Relaxed structures: In3Ga2As5

Biaxial strain was applied to In3Ga2As5 in the (0001) plane. Positive strain is tensile. Indices refer to the conventional cell of the ordered crystal (R3m). On the cubic axes of the simpler crystal in which Ga and In aren't told apart, (0001) is of the type {111}. The atoms and the rest of the lattice relaxed, so that the only stress is the imposed one.

In3Ga2As5 (R3m), relaxed in N12 (VASP):
{"group": "R3m", "cell": {"a": 4.18, "c": 51.283}, "sites": [["As", "3a", 0, 0, 0.2003], ["As", "3a", 0, 0, 0.4015], ["As", "3a", 0, 0, 0.603], ["As", "3a", 0, 0, 0.7971], ["As", "3a", 0, 0, 0.9986], ["Ga", "3a", 0, 0, 0.4491], ["Ga", "3a", 0, 0, 0.6507], ["In", "3a", 0, 0, 0.0499], ["In", "3a", 0, 0, 0.2513], ["In", "3a", 0, 0, 0.8485]]}

In3Ga2As5 (R3m), -1.5% biaxial strain in the (0001) plane, relaxed in r2SCAN (our DFT code):
{"group": "R3m", "cell": {"a": 4.134, "c": 51.952}, "sites": [["As", "3a", 0, 0, 0.0013], ["As", "3a", 0, 0, 0.2028], ["As", "3a", 0, 0, 0.3966], ["As", "3a", 0, 0, 0.5981], ["As", "3a", 0, 0, 0.7994], ["Ga", "3a", 0, 0, 0.3495], ["Ga", "3a", 0, 0, 0.551], ["In", "3a", 0, 0, 0.1519], ["In", "3a", 0, 0, 0.7489], ["In", "3a", 0, 0, 0.9505]]}

In3Ga2As5 (R3m), -1.5% biaxial strain in the (0001) plane, relaxed in PBEsol (our DFT code):
{"group": "R3m", "cell": {"a": 4.123, "c": 51.828}, "sites": [["As", "3a", 0, 0, 0.0013], ["As", "3a", 0, 0, 0.2028], ["As", "3a", 0, 0, 0.3966], ["As", "3a", 0, 0, 0.5981], ["As", "3a", 0, 0, 0.7995], ["Ga", "3a", 0, 0, 0.3494], ["Ga", "3a", 0, 0, 0.5509], ["In", "3a", 0, 0, 0.152], ["In", "3a", 0, 0, 0.749], ["In", "3a", 0, 0, 0.9505]]}

In3Ga2As5 (R3m), -1.5% biaxial strain in the (0001) plane, relaxed in N12 (VASP):
{"group": "R3m", "cell": {"a": 4.117, "c": 51.684}, "sites": [["As", "3a", 0, 0, 0.0012], ["As", "3a", 0, 0, 0.2027], ["As", "3a", 0, 0, 0.3967], ["As", "3a", 0, 0, 0.5982], ["As", "3a", 0, 0, 0.7995], ["Ga", "3a", 0, 0, 0.3495], ["Ga", "3a", 0, 0, 0.551], ["In", "3a", 0, 0, 0.1518], ["In", "3a", 0, 0, 0.7489], ["In", "3a", 0, 0, 0.9504]]}

In3Ga2As5 (R3m), -1.5% biaxial strain in the (0001) plane, relaxed in LDA (CP2K):
{"group": "R3m", "cell": {"a": 4.095, "c": 51.497}, "sites": [["As", "3a", 0, 0, 0.2005], ["As", "3a", 0, 0, 0.4019], ["As", "3a", 0, 0, 0.6034], ["As", "3a", 0, 0, 0.7972], ["As", "3a", 0, 0, 0.9987], ["Ga", "3a", 0, 0, 0.4491], ["Ga", "3a", 0, 0, 0.6506], ["In", "3a", 0, 0, 0.0495], ["In", "3a", 0, 0, 0.251], ["In", "3a", 0, 0, 0.848]]}

In3Ga2As5 (R3m), +1.5% biaxial strain in the (0001) plane, relaxed in r2SCAN (our DFT code):
{"group": "R3m", "cell": {"a": 4.259, "c": 51.137}, "sites": [["As", "3a", 0, 0, 0.2001], ["As", "3a", 0, 0, 0.4014], ["As", "3a", 0, 0, 0.6028], ["As", "3a", 0, 0, 0.7969], ["As", "3a", 0, 0, 0.9984], ["Ga", "3a", 0, 0, 0.4493], ["Ga", "3a", 0, 0, 0.6507], ["In", "3a", 0, 0, 0.0501], ["In", "3a", 0, 0, 0.2516], ["In", "3a", 0, 0, 0.8487]]}

In3Ga2As5 (R3m), +1.5% biaxial strain in the (0001) plane, relaxed in PBEsol (our DFT code):
{"group": "R3m", "cell": {"a": 4.248, "c": 50.938}, "sites": [["As", "3a", 0, 0, 0.2], ["As", "3a", 0, 0, 0.4013], ["As", "3a", 0, 0, 0.6027], ["As", "3a", 0, 0, 0.7969], ["As", "3a", 0, 0, 0.9983], ["Ga", "3a", 0, 0, 0.4494], ["Ga", "3a", 0, 0, 0.6509], ["In", "3a", 0, 0, 0.0501], ["In", "3a", 0, 0, 0.2516], ["In", "3a", 0, 0, 0.8487]]}

In3Ga2As5 (R3m), +1.5% biaxial strain in the (0001) plane, relaxed in N12 (VASP):
{"group": "R3m", "cell": {"a": 4.243, "c": 50.895}, "sites": [["As", "3a", 0, 0, 0.0015], ["As", "3a", 0, 0, 0.203], ["As", "3a", 0, 0, 0.3973], ["As", "3a", 0, 0, 0.5988], ["As", "3a", 0, 0, 0.8], ["Ga", "3a", 0, 0, 0.3492], ["Ga", "3a", 0, 0, 0.5508], ["In", "3a", 0, 0, 0.1512], ["In", "3a", 0, 0, 0.7484], ["In", "3a", 0, 0, 0.9498]]}

In3Ga2As5 (R3m), +1.5% biaxial strain in the (0001) plane, relaxed in LDA (CP2K):
{"group": "R3m", "cell": {"a": 4.22, "c": 50.605}, "sites": [["As", "3a", 0, 0, 0.2], ["As", "3a", 0, 0, 0.4013], ["As", "3a", 0, 0, 0.6027], ["As", "3a", 0, 0, 0.7969], ["As", "3a", 0, 0, 0.9983], ["Ga", "3a", 0, 0, 0.4495], ["Ga", "3a", 0, 0, 0.6509], ["In", "3a", 0, 0, 0.0501], ["In", "3a", 0, 0, 0.2516], ["In", "3a", 0, 0, 0.8487]]}

In3Ga2As5 (R3m), +3% biaxial strain in the (0001) plane, relaxed in r2SCAN (our DFT code):
{"group": "R3m", "cell": {"a": 4.322, "c": 50.757}, "sites": [["As", "3a", 0, 0, 0.1998], ["As", "3a", 0, 0, 0.4011], ["As", "3a", 0, 0, 0.6025], ["As", "3a", 0, 0, 0.7968], ["As", "3a", 0, 0, 0.9982], ["Ga", "3a", 0, 0, 0.4495], ["Ga", "3a", 0, 0, 0.6508], ["In", "3a", 0, 0, 0.0504], ["In", "3a", 0, 0, 0.2518], ["In", "3a", 0, 0, 0.849]]}

In3Ga2As5 (R3m), +3% biaxial strain in the (0001) plane, relaxed in PBEsol (our DFT code):
{"group": "R3m", "cell": {"a": 4.311, "c": 50.532}, "sites": [["As", "3a", 0, 0, 0.1998], ["As", "3a", 0, 0, 0.4011], ["As", "3a", 0, 0, 0.6024], ["As", "3a", 0, 0, 0.7968], ["As", "3a", 0, 0, 0.9981], ["Ga", "3a", 0, 0, 0.4496], ["Ga", "3a", 0, 0, 0.651], ["In", "3a", 0, 0, 0.0504], ["In", "3a", 0, 0, 0.2518], ["In", "3a", 0, 0, 0.849]]}

In3Ga2As5 (R3m), +3% biaxial strain in the (0001) plane, relaxed in N12 (VASP):
{"group": "R3m", "cell": {"a": 4.306, "c": 50.535}, "sites": [["As", "3a", 0, 0, 0.0017], ["As", "3a", 0, 0, 0.2031], ["As", "3a", 0, 0, 0.3976], ["As", "3a", 0, 0, 0.599], ["As", "3a", 0, 0, 0.8002], ["Ga", "3a", 0, 0, 0.3491], ["Ga", "3a", 0, 0, 0.5506], ["In", "3a", 0, 0, 0.1509], ["In", "3a", 0, 0, 0.7482], ["In", "3a", 0, 0, 0.9495]]}

In3Ga2As5 (R3m), +3% biaxial strain in the (0001) plane, relaxed in LDA (CP2K):
{"group": "R3m", "cell": {"a": 4.282, "c": 50.198}, "sites": [["As", "3a", 0, 0, 0.0019], ["As", "3a", 0, 0, 0.2032], ["As", "3a", 0, 0, 0.3976], ["As", "3a", 0, 0, 0.5989], ["As", "3a", 0, 0, 0.8003], ["Ga", "3a", 0, 0, 0.349], ["Ga", "3a", 0, 0, 0.5504], ["In", "3a", 0, 0, 0.151], ["In", "3a", 0, 0, 0.7482], ["In", "3a", 0, 0, 0.9496]]}

In3Ga2As5 (R3m), +3% biaxial strain in the (0001) plane, other dimensions held, relaxed in r2SCAN (our DFT code):
{"group": "R3m", "cell": {"a": 4.322, "c": 51.537}, "sites": [["As", "3a", 0, 0, 0.2], ["As", "3a", 0, 0, 0.4013], ["As", "3a", 0, 0, 0.6026], ["As", "3a", 0, 0, 0.797], ["As", "3a", 0, 0, 0.9984], ["Ga", "3a", 0, 0, 0.4493], ["Ga", "3a", 0, 0, 0.6507], ["In", "3a", 0, 0, 0.0503], ["In", "3a", 0, 0, 0.2517], ["In", "3a", 0, 0, 0.8489]]}

In3Ga2As5 (R3m), +3% biaxial strain in the (0001) plane, other dimensions held, relaxed in PBEsol (our DFT code):
{"group": "R3m", "cell": {"a": 4.311, "c": 51.372}, "sites": [["As", "3a", 0, 0, 0.1999], ["As", "3a", 0, 0, 0.4012], ["As", "3a", 0, 0, 0.6026], ["As", "3a", 0, 0, 0.797], ["As", "3a", 0, 0, 0.9983], ["Ga", "3a", 0, 0, 0.4494], ["Ga", "3a", 0, 0, 0.6508], ["In", "3a", 0, 0, 0.0502], ["In", "3a", 0, 0, 0.2516], ["In", "3a", 0, 0, 0.8489]]}

In3Ga2As5 (R3m), +3% biaxial strain in the (0001) plane, other dimensions held, relaxed in N12 (VASP):
{"group": "R3m", "cell": {"a": 4.306, "c": 51.282}, "sites": [["As", "3a", 0, 0, 0.0015], ["As", "3a", 0, 0, 0.203], ["As", "3a", 0, 0, 0.3974], ["As", "3a", 0, 0, 0.5989], ["As", "3a", 0, 0, 0.8], ["Ga", "3a", 0, 0, 0.3493], ["Ga", "3a", 0, 0, 0.5508], ["In", "3a", 0, 0, 0.1511], ["In", "3a", 0, 0, 0.7483], ["In", "3a", 0, 0, 0.9497]]}

In3Ga2As5 (R3m), +3% biaxial strain in the (0001) plane, other dimensions held, relaxed in LDA (CP2K):
{"group": "R3m", "cell": {"a": 4.282, "c": 51.045}, "sites": [["As", "3a", 0, 0, 0.0016], ["As", "3a", 0, 0, 0.203], ["As", "3a", 0, 0, 0.3974], ["As", "3a", 0, 0, 0.5988], ["As", "3a", 0, 0, 0.8001], ["Ga", "3a", 0, 0, 0.3492], ["Ga", "3a", 0, 0, 0.5506], ["In", "3a", 0, 0, 0.1511], ["In", "3a", 0, 0, 0.7484], ["In", "3a", 0, 0, 0.9498]]}
